Relaxed structures: CsCl

Hydrostatic pressure was applied to CsCl. The atoms and the lattice relaxed at each pressure.

CsCl (Fm-3m), at 1 GPa, relaxed in r2SCAN (VASP):
{"group": "Fm-3m", "cell": {"a": 6.866}, "sites": [["Cl", "4b", 0, 0, 0.5], ["Cs", "4a", 0, 0, 0]]}

CsCl (Fm-3m), at 1 GPa, relaxed in PBE+D3(BJ) (Quantum ESPRESSO):
{"group": "Fm-3m", "cell": {"a": 6.824}, "sites": [["Cl", "4b", 0, 0, 0.5], ["Cs", "4a", 0, 0, 0]]}

CsCl (Fm-3m), at 1 GPa, relaxed in LAK (VASP):
{"group": "Fm-3m", "cell": {"a": 6.85}, "sites": [["Cl", "4b", 0, 0, 0.5], ["Cs", "4a", 0, 0, 0]]}

CsCl (Fm-3m), at 1 GPa, relaxed in PBE (CP2K):
{"group": "Fm-3m", "cell": {"a": 6.95}, "sites": [["Cl", "4b", 0, 0, 0.5], ["Cs", "4a", 0, 0, 0]]}

CsCl (Fm-3m), at 2 GPa, relaxed in r2SCAN (VASP):
{"group": "Fm-3m", "cell": {"a": 6.762}, "sites": [["Cl", "4b", 0, 0, 0.5], ["Cs", "4a", 0, 0, 0]]}

CsCl (Fm-3m), at 2 GPa, relaxed in PBE+D3(BJ) (Quantum ESPRESSO):
{"group": "Fm-3m", "cell": {"a": 6.718}, "sites": [["Cl", "4b", 0, 0, 0.5], ["Cs", "4a", 0, 0, 0]]}

CsCl (Fm-3m), at 2 GPa, relaxed in MS2 (GPAW):
{"group": "Fm-3m", "cell": {"a": 6.758}, "sites": [["Cl", "4b", 0, 0, 0.5], ["Cs", "4a", 0, 0, 0]]}

CsCl (Fm-3m), at 2 GPa, relaxed in LAK (VASP):
{"group": "Fm-3m", "cell": {"a": 6.76}, "sites": [["Cl", "4b", 0, 0, 0.5], ["Cs", "4a", 0, 0, 0]]}

CsCl (Fm-3m), at 2 GPa, relaxed in PBE (CP2K):
{"group": "Fm-3m", "cell": {"a": 6.83}, "sites": [["Cl", "4b", 0, 0, 0.5], ["Cs", "4a", 0, 0, 0]]}

CsCl (Fm-3m), at 3 GPa, relaxed in r2SCAN (VASP):
{"group": "Fm-3m", "cell": {"a": 6.678}, "sites": [["Cl", "4b", 0, 0, 0.5], ["Cs", "4a", 0, 0, 0]]}

CsCl (Fm-3m), at 3 GPa, relaxed in PBE+D3(BJ) (Quantum ESPRESSO):
{"group": "Fm-3m", "cell": {"a": 6.632}, "sites": [["Cl", "4b", 0, 0, 0.5], ["Cs", "4a", 0, 0, 0]]}

CsCl (Fm-3m), at 3 GPa, relaxed in LAK (VASP):
{"group": "Fm-3m", "cell": {"a": 6.686}, "sites": [["Cl", "4b", 0, 0, 0.5], ["Cs", "4a", 0, 0, 0]]}

CsCl (Fm-3m), at 3 GPa, relaxed in PBE (CP2K):
{"group": "Fm-3m", "cell": {"a": 6.735}, "sites": [["Cl", "4b", 0, 0, 0.5], ["Cs", "4a", 0, 0, 0]]}

CsCl (Fm-3m), at 4 GPa, relaxed in r2SCAN (VASP):
{"group": "Fm-3m", "cell": {"a": 6.606}, "sites": [["Cl", "4b", 0, 0, 0.5], ["Cs", "4a", 0, 0, 0]]}

CsCl (Fm-3m), at 4 GPa, relaxed in PBE+D3(BJ) (Quantum ESPRESSO):
{"group": "Fm-3m", "cell": {"a": 6.559}, "sites": [["Cl", "4b", 0, 0, 0.5], ["Cs", "4a", 0, 0, 0]]}

CsCl (Fm-3m), at 4 GPa, relaxed in LAK (VASP):
{"group": "Fm-3m", "cell": {"a": 6.622}, "sites": [["Cl", "4b", 0, 0, 0.5], ["Cs", "4a", 0, 0, 0]]}

CsCl (Fm-3m), at 4 GPa, relaxed in PBE (CP2K):
{"group": "Fm-3m", "cell": {"a": 6.656}, "sites": [["Cl", "4b", 0, 0, 0.5], ["Cs", "4a", 0, 0, 0]]}
